Relaxed structures: Cd3TeS2

In Cd3TeS2, one Te atom in 6 was replaced by Sb or I. All runs used one cell of 36 atoms, in which the atoms and the lattice relaxed.

Cd3TeS2 (Cm), relaxed in r2SCAN (VASP):
{"group": "Cm", "cell": {"a": 7.458, "b": 12.97, "c": 7.04, "beta": 90.01}, "sites": [["Cd", "2a", 0.1936, 0.5, 0.0271], ["Cd", "2a", 0.3064, 0, 0.5271], ["Cd", "4b", 0.1548, 0.1793, 0.9872], ["Cd", "4b", 0.3452, 0.3207, 0.4872], ["S", "4b", 0.1626, 0.1711, 0.6238], ["S", "4b", 0.3374, 0.3289, 0.1238], ["Te", "2a", 0.1744, 0.5, 0.6258], ["Te", "2a", 0.3256, 0, 0.1258]]}

Cd3TeS2 (Cm), relaxed in PBEsol (VASP):
{"group": "Cm", "cell": {"a": 7.395, "b": 12.839, "c": 6.976, "beta": 90.01}, "sites": [["Cd", "2a", 0.1943, 0.5, 0.473], ["Cd", "2a", 0.3057, 0, 0.973], ["Cd", "4b", 0.1553, 0.1792, 0.5127], ["Cd", "4b", 0.3447, 0.3208, 0.0127], ["S", "4b", 0.162, 0.1711, 0.8762], ["S", "4b", 0.338, 0.3289, 0.3762], ["Te", "2a", 0.1733, 0.5, 0.8742], ["Te", "2a", 0.3267, 0, 0.3742]]}

Cd3TeS2 (Cm), relaxed in LDA (CP2K):
{"group": "Cm", "cell": {"a": 7.345, "b": 12.753, "c": 6.944, "beta": 90.01}, "sites": [["Cd", "2a", 0.194, 0.5, 0.0262], ["Cd", "2a", 0.3061, 0, 0.5261], ["Cd", "4b", 0.1554, 0.1792, 0.9873], ["Cd", "4b", 0.3445, 0.3209, 0.4873], ["S", "4b", 0.1621, 0.171, 0.6241], ["S", "4b", 0.338, 0.329, 0.1242], ["Te", "2a", 0.1734, 0.5, 0.626], ["Te", "2a", 0.3266, 0, 0.1259]]}

Sb substituting for Te in Cd3TeS2 (Cm), 1 in 6, spin-polarized, relaxed in r2SCAN (VASP):
36
Lattice="-6.5352 3.7731 7.0695 0.0713 7.4724 -6.9653 -6.4356 -3.7979 -6.9653" pbc="T T T"
Cd -8.314 4.8 -10.776
Cd -6.539 1.077 -10.35
Cd -4.202 5.125 -10.35
Te -8.613 4.973 -7.905
S -6.502 1.211 -7.795
S -4.3 5.026 -7.795
Cd -4.442 2.565 -7.114
Cd -10.983 6.341 -7.085
Cd -6.23 -1.149 -6.866
Cd -2.12 5.97 -6.866
Cd -8.609 2.324 -6.849
Cd -6.317 6.294 -6.849
S -6.363 -1.212 -4.312
S -8.609 2.442 -4.294
Te -4.323 2.496 -4.291
S -2.132 6.117 -4.312
S -6.419 6.235 -4.294
Te -10.831 6.253 -4.267
Cd -1.926 1.112 -3.674
Cd -8.452 4.879 -3.582
Cd -6.623 1.149 -3.343
Cd -10.748 1.338 -3.35
Cd -4.307 5.161 -3.343
Cd -6.532 8.639 -3.35
S -6.517 1.225 -0.766
Te -2.035 1.175 -0.838
S -10.794 1.33 -0.764
Te -8.604 4.967 -0.763
S -4.319 5.031 -0.766
S -6.549 8.682 -0.764
Cd -4.394 2.537 -0.191
Cd -8.642 2.309 0.19
Cd -6.321 6.329 0.19
S -8.668 2.427 2.74
S -6.436 6.293 2.74
Sb -4.349 2.511 2.756

Sb substituting for Te in Cd3TeS2 (Cm), 1 in 6, spin-polarized, relaxed in PBEsol (VASP) (doubtful):
36
Lattice="-6.3947 3.692 6.9884 0.0219 7.4057 -6.9797 -6.4026 -3.7218 -6.9797" pbc="T T T"
Cd -8.357 4.825 -10.676
Cd -6.541 1.111 -10.376
Cd -4.233 5.11 -10.376
Te -8.474 4.892 -7.864
S -6.453 1.186 -7.842
S -4.254 4.995 -7.842
Cd -4.432 2.559 -7.17
Cd -10.831 6.253 -7.165
Cd -6.251 -1.159 -6.89
Cd -8.545 2.265 -6.892
Cd -2.122 5.993 -6.89
Cd -6.234 6.268 -6.892
S -6.337 -1.219 -4.354
S -8.527 2.396 -4.359
Te -4.297 2.481 -4.372
S -2.113 6.098 -4.354
Te -10.699 6.177 -4.361
S -6.339 6.187 -4.359
Cd -1.942 1.121 -3.688
Cd -8.348 4.82 -3.665
Cd -6.553 1.126 -3.414
Cd -10.633 1.334 -3.391
Cd -4.251 5.113 -3.414
Cd -6.472 8.541 -3.391
S -6.453 1.191 -0.882
Te -2.094 1.209 -0.886
Te -8.472 4.891 -0.867
S -4.258 4.993 -0.882
S -10.656 1.287 -0.843
S -6.442 8.586 -0.843
Cd -4.452 2.57 -0.116
Cd -8.524 2.262 0.108
Cd -6.221 6.251 0.108
S -8.517 2.377 2.642
Sb -4.304 2.485 2.624
S -6.317 6.188 2.642

I substituting for Te in Cd3TeS2 (Cm), 1 in 6, relaxed in r2SCAN (VASP):
36
Lattice="-6.5112 3.7592 7.0354 0.0086 7.5368 -7.0372 -6.5228 -3.7759 -7.0372" pbc="T T T"
Cd -8.307 4.796 -10.686
Cd -6.674 1.143 -10.481
Cd -4.327 5.208 -10.481
S -6.565 1.223 -7.913
Te -8.656 4.997 -7.908
S -4.342 5.074 -7.913
Cd -4.518 2.609 -7.225
Cd -11.05 6.38 -7.224
Cd -6.337 -1.132 -6.959
Cd -8.673 2.315 -6.973
Cd -2.188 6.054 -6.959
Cd -6.342 6.354 -6.973
S -6.45 -1.206 -4.39
S -8.674 2.424 -4.401
Te -4.395 2.538 -4.375
S -2.18 6.189 -4.39
Te -10.904 6.296 -4.401
S -6.436 6.3 -4.401
Cd -2.011 1.161 -3.669
Cd -8.505 4.91 -3.734
Cd -6.676 1.155 -3.413
Cd -10.85 1.651 -3.379
Cd -4.338 5.204 -3.413
Cd -6.854 8.571 -3.379
S -10.855 1.309 -0.868
Te -8.645 4.991 -0.894
S -6.561 8.747 -0.868
S -6.581 1.209 -0.838
Te -2.094 1.209 -0.824
S -4.338 5.095 -0.838
Cd -4.501 2.599 -0.453
Cd -8.698 2.34 0.078
Cd -6.376 6.363 0.078
S -8.686 2.459 2.648
I -4.397 2.539 2.638
S -6.472 6.293 2.648

I substituting for Te in Cd3TeS2 (Cm), 1 in 6, relaxed in PBEsol (VASP):
36
Lattice="-6.4539 3.7262 6.9682 0.0037 7.4627 -6.9702 -6.4611 -3.7345 -6.9702" pbc="T T T"
Cd -8.245 4.76 -10.583
Cd -6.61 1.135 -10.382
Cd -4.288 5.156 -10.382
S -6.509 1.218 -7.837
Te -8.588 4.958 -7.827
S -4.309 5.028 -7.837
Cd -4.483 2.588 -7.156
Cd -10.96 6.328 -7.154
Cd -6.282 -1.117 -6.892
Cd -8.598 2.301 -6.906
Cd -2.174 5.999 -6.892
Cd -6.291 6.296 -6.906
S -8.59 2.404 -4.358
Te -10.802 6.237 -4.358
S -6.377 6.238 -4.358
S -6.386 -1.193 -4.348
Te -4.35 2.511 -4.337
S -2.16 6.127 -4.348
Cd -8.428 4.866 -3.699
Cd -1.991 1.149 -3.633
Cd -6.609 1.147 -3.379
Cd -10.75 1.624 -3.355
Cd -4.298 5.15 -3.379
Cd -6.782 8.498 -3.355
S -10.762 1.304 -0.861
Te -8.578 4.952 -0.889
S -6.51 8.668 -0.861
S -6.527 1.203 -0.828
Te -2.08 1.201 -0.818
S -4.305 5.051 -0.828
Cd -4.465 2.578 -0.435
Cd -8.625 2.327 0.074
Cd -6.327 6.306 0.074
S -8.605 2.439 2.62
I -4.348 2.51 2.611
S -6.415 6.233 2.62

I substituting for Te in Cd3TeS2 (Cm), 1 in 6, relaxed in LDA (CP2K):
36
Lattice="-6.4124 3.7022 6.9382 0.0034 7.4125 -6.9393 -6.4177 -3.7092 -6.9393" pbc="T T T"
Cd -8.196 4.732 -10.532
Cd -6.565 1.132 -10.339
Cd -4.262 5.119 -10.339
S -6.463 1.211 -7.809
Te -8.527 4.923 -7.794
S -4.281 4.992 -7.809
Cd -4.449 2.569 -7.12
Cd -10.883 6.283 -7.126
Cd -6.241 -1.108 -6.862
Cd -8.539 2.284 -6.875
Cd -2.161 5.958 -6.862
Cd -6.247 6.253 -6.875
S -6.346 -1.183 -4.332
S -8.532 2.391 -4.341
Te -4.322 2.495 -4.321
S -2.148 6.088 -4.332
Te -10.732 6.196 -4.346
S -6.337 6.193 -4.341
Cd -8.376 4.836 -3.675
Cd -1.982 1.144 -3.61
Cd -6.565 1.141 -3.363
Cd -4.271 5.115 -3.363
Cd -10.68 1.614 -3.34
Cd -6.738 8.442 -3.34
S -10.691 1.296 -0.856
Te -8.519 4.919 -0.885
S -6.468 8.61 -0.856
S -6.482 1.196 -0.825
Te -2.065 1.192 -0.814
S -4.277 5.016 -0.825
Cd -4.432 2.559 -0.406
Cd -8.566 2.311 0.077
Cd -6.285 6.263 0.077
S -8.552 2.426 2.607
I -4.324 2.496 2.608
S -6.377 6.193 2.607
